Relaxed structures: LaPdSi

In LaPdSi, a fraction x of the Pd atoms was replaced by Pt. Every composition used one cell of 12 atoms with 4 of these sites, and the atoms and the lattice relaxed.

LaPdSi (Fdd2), relaxed in r2SCAN (VASP):
{"group": "Fdd2", "cell": {"a": 6.042, "b": 6.045, "c": 14.72}, "sites": [["La", "8a", 0, 0, 0.2504], ["Pd", "8a", 0, 0, 0.6635], ["Si", "8a", 0, 0, 0.8309]]}

LaPdSi (Fdd2), relaxed in PBEsol (VASP):
{"group": "Fdd2", "cell": {"a": 5.975, "b": 5.978, "c": 14.565}, "sites": [["La", "8a", 0, 0, 0.2503], ["Pd", "8a", 0, 0, 0.6636], ["Si", "8a", 0, 0, 0.8309]]}

La4Pd3PtSi4 (C2), relaxed in PBEsol (VASP):
{"group": "C2", "cell": {"a": 5.981, "b": 14.539, "c": 5.976, "beta": 90.3}, "sites": [["La", "2a", 0, 0.0001, 0], ["La", "2b", 0, 0.4998, 0.5], ["La", "4c", 0.2493, 0.751, 0.2504], ["Pd", "2b", 0, 0.9135, 0.5], ["Pd", "4c", 0.2497, 0.6633, 0.7509], ["Pt", "2a", 0, 0.4136, 0], ["Si", "2a", 0, 0.58, 0], ["Si", "2b", 0, 0.0814, 0.5], ["Si", "4c", 0.2482, 0.3312, 0.2483]]}

La2PdPtSi2 (Pc), relaxed in PBEsol (VASP):
{"group": "Pc", "cell": {"a": 5.982, "b": 5.978, "c": 7.849, "beta": 112.37}, "sites": [["La", "2a", 0.5013, 0.1246, 0.001], ["La", "2a", 0, 0.3746, 0.5015], ["Pd", "2a", 0.9128, 0.1261, 0.8263], ["Pt", "2a", 0.4137, 0.3759, 0.3267], ["Si", "2a", 0.0834, 0.1267, 0.1633], ["Si", "2a", 0.5784, 0.3769, 0.6604]]}

La4PdPt3Si4 (C2), relaxed in PBEsol (VASP):
{"group": "C2", "cell": {"a": 5.984, "b": 14.494, "c": 5.979, "beta": 90.32}, "sites": [["La", "2a", 0, 0.0014, 0], ["La", "2b", 0, 0.5011, 0.5], ["La", "4c", 0.2492, 0.7503, 0.7496], ["Pd", "2b", 0, 0.9129, 0.5], ["Pt", "2a", 0, 0.4131, 0], ["Pt", "4c", 0.2496, 0.6632, 0.249], ["Si", "2a", 0, 0.5805, 0], ["Si", "2b", 0, 0.0819, 0.5], ["Si", "4c", 0.2481, 0.3306, 0.7519]]}

LaPtSi (Fdd2), relaxed in r2SCAN (VASP):
{"group": "Fdd2", "cell": {"a": 6.04, "b": 6.044, "c": 14.602}, "sites": [["La", "8a", 0, 0, 0.251], ["Pt", "8a", 0, 0, 0.6629], ["Si", "8a", 0, 0, 0.8309]]}

LaPtSi (Fdd2), relaxed in PBEsol (VASP):
{"group": "Fdd2", "cell": {"a": 5.98, "b": 5.984, "c": 14.476}, "sites": [["La", "8a", 0, 0, 0.251], ["Pt", "8a", 0, 0, 0.663], ["Si", "8a", 0, 0, 0.8309]]}
